Crystal record: TiWP2 (P-3m1)

The starting structure is a calculated one from the Alexandria database (agm005787354).

Our DFT code relaxed the cell in r2SCAN, with our DFT code's soft PAW datasets, plane waves to 500 eV, Gaussian smearing of 0.1 eV. A copy was also relaxed with the hybrid HSE06 (our DFT code).

Computing times, on virtual CPUs of a shared AMD EPYC server
Method | k-points | One run
r2SCAN (our DFT code) | 13×13×5 | 25 s on 1 CPU
MS2 (GPAW) | 13×13×5 | not given
HSE06 (our DFT code) | 11×11×4 | 41 s on 2 CPUs
HISS (our DFT code) | 11×11×4 | 39 s on 2 CPUs
RPA@r2SCAN (VASP) | n/a | not given
PBEsol+DMFT (w2dynamics) | 18×18×8 | not given
One run is the wall time to compute the 4-atom cell from scratch, at fixed geometry with those k-points, plus any analysis of its bands, orbitals and charges, which differs between methods. The RPA's time for a cell covers about twenty starts of its program, on the primitive cell and several k-meshes, which count as one run. DMFT's k-points and times are for primitive cells, which can have fewer atoms, and one run covers its bands and all the iterations of its loop.

The formation energy's elemental references include orthorhombic P. The plasma energy is the unscreened one, from the bands' slopes on the Fermi surface, which was sampled on a fine grid of its own, and not on the k-mesh. It is not the plasmon's energy, which is shifted by transitions between bands. Among metals that have been measured, Drude fits to optical data mostly come within 10% of such values for simple and noble metals. They are up to about 40% lower for transition metals and their compounds, and lower still for strongly correlated ones. The mean over directions is a root mean square. Spin-orbit coupling can matter with W: in tests on metals with 5d elements, it lowered the plasma energy by 5% typically and 17% at most. The resistivity is only the part that phonons cause in a perfect, ordered crystal, by the Boltzmann equation with harmonic phonons and no thermal expansion. In tests, half of 74 compounds measured 1.1 to 2 times r2SCAN's value, or 1.2 to 2.1 times PBEsol's, in part from their defects. A quarter measured more, carbides often several times as much, and a few about a third less than was computed. Spin-orbit coupling is left out, and can matter with W: in tests with Ta, W, Re, Ir and Pt, leaving it out put the resistivity 4 to 36% low. The mean over directions is the inverse of the mean conductivity, and is near a polycrystal's value. HSE06 tends to make a metal's bands too wide and its moments too large, so a GGA is often nearer to measurement.

The crystal is trigonal (P-3m1). Its primitive cell in POSCAR format:
TiWP2
1.0
3.2356 0 0
-1.6178 2.8021 0
0 0 6.4969
P Ti W
2 1 1
Direct
0.3333 0.6667 0.2512
0.6667 0.3333 0.7488
0 0 0
0 0 0.5

Method | Formation energy (eV/atom) | Volume per atom (Å³) | Resistivity from phonons at 300 K (mean over directions), in μΩ cm | Drude plasma energy (mean over directions), in eV
r2SCAN | −0.815 | 14.73 | 40.0 | 3.36
HSE06 | −0.837 | 14.43 | n/a | n/a

It has no band gap in r2SCAN, and the states at the Fermi level are mainly Ti d and W d. It has none in HSE06 or HISS either. With a finer grid through the Fermi surface, r2SCAN gives a Drude plasma energy (mean over directions) of 3.46 eV. PBEsol in our DFT code disagrees on the resistivity from phonons at 300 K (mean over directions), giving 29.9 μΩ cm. Dynamical mean-field theory (PBEsol+DMFT in w2dynamics; U = 3.7 eV and J = 0.57 eV on Ti d; a static U of 2 eV on P p) describes the paramagnet at 600 K. Such results depend on U and J, and some true Mott insulators stay metals. The paramagnet is a Fermi liquid. It has a mass enhancement of 1.1 and no large unscreened d moment.

At 0 K, r2SCAN finds no imaginary vibration in a supercell of 200 atoms. The RPA's numerical error is about 5 meV per atom in a crystal with a clear gap and 15 in one without, or at times three times that, so it doesn't resolve smaller differences. In RPA@r2SCAN (VASP), at the r2SCAN geometry, this crystal's formation energy from the elements is −0.766 eV/atom.